Relaxed structures: ZrNH

In ZrNH, every Zr atom was replaced by Ti or Hf. Each began in the structure of ZrNH, and the atoms and the lattice relaxed within its symmetry.

TiNH (F-43m), relaxed in r2SCAN (VASP):
{"group": "F-43m", "cell": {"a": 4.663}, "sites": [["H", "4d", 0.25, 0.25, 0.75], ["N", "4c", 0.25, 0.25, 0.25], ["Ti", "4a", 0, 0, 0]]}

TiNH (F-43m), relaxed in PBEsol (VASP):
{"group": "F-43m", "cell": {"a": 4.633}, "sites": [["H", "4d", 0.25, 0.25, 0.75], ["N", "4c", 0.25, 0.25, 0.25], ["Ti", "4a", 0, 0, 0]]}

TiNH (F-43m), relaxed in LDA (Quantum ESPRESSO):
{"group": "F-43m", "cell": {"a": 4.597}, "sites": [["H", "4d", 0.25, 0.25, 0.75], ["N", "4c", 0.25, 0.25, 0.25], ["Ti", "4a", 0, 0, 0]]}

HfNH (F-43m), relaxed in LDA (Quantum ESPRESSO):
{"group": "F-43m", "cell": {"a": 4.906}, "sites": [["H", "4d", 0.25, 0.25, 0.75], ["Hf", "4a", 0, 0, 0], ["N", "4c", 0.25, 0.25, 0.25]]}

TiNH (F-43m), held on the lattice of ZrNH, relaxed in r2SCAN (VASP):
{"group": "F-43m", "cell": {"a": 5.008}, "sites": [["H", "4d", 0.25, 0.25, 0.75], ["N", "4c", 0.25, 0.25, 0.25], ["Ti", "4a", 0, 0, 0]]}

TiNH (F-43m), held on the lattice of ZrNH, relaxed in PBEsol (VASP):
{"group": "F-43m", "cell": {"a": 4.976}, "sites": [["H", "4d", 0.25, 0.25, 0.75], ["N", "4c", 0.25, 0.25, 0.25], ["Ti", "4a", 0, 0, 0]]}

TiNH (F-43m), held on the lattice of ZrNH, relaxed in LDA (Quantum ESPRESSO):
{"group": "F-43m", "cell": {"a": 4.944}, "sites": [["H", "4d", 0.25, 0.25, 0.75], ["N", "4c", 0.25, 0.25, 0.25], ["Ti", "4a", 0, 0, 0]]}
